Relaxed structures: ZnSnO3

Biaxial strain was applied to ZnSnO3 in the (0001) plane. Positive strain is tensile. The atoms and the rest of the lattice relaxed, so that the only stress is the imposed one.

ZnSnO3 (R-3), +2% biaxial strain in the (0001) plane, relaxed in PBEsol (VASP):
{"group": "R-3", "cell": {"a": 5.422, "c": 13.786}, "sites": [["O", "18f", 0.0075, 0.7017, 0.7512], ["Sn", "6c", 0, 0, 0.149], ["Zn", "6c", 0, 0, 0.3682]]}

ZnSnO3 (R-3), +3% biaxial strain in the (0001) plane, relaxed in PBEsol (VASP):
{"group": "R-3", "cell": {"a": 5.475, "c": 13.667}, "sites": [["O", "18f", 0.0077, 0.3064, 0.7513], ["Sn", "6c", 0, 0, 0.1491], ["Zn", "6c", 0, 0, 0.37]]}

ZnSnO3 (R-3), +3% biaxial strain in the (0001) plane, other dimensions held, relaxed in PBEsol (VASP):
{"group": "R-3", "cell": {"a": 5.475, "c": 14.044}, "sites": [["O", "18f", 0.0083, 0.3073, 0.7523], ["Sn", "6c", 0, 0, 0.1506], ["Zn", "6c", 0, 0, 0.3697]]}
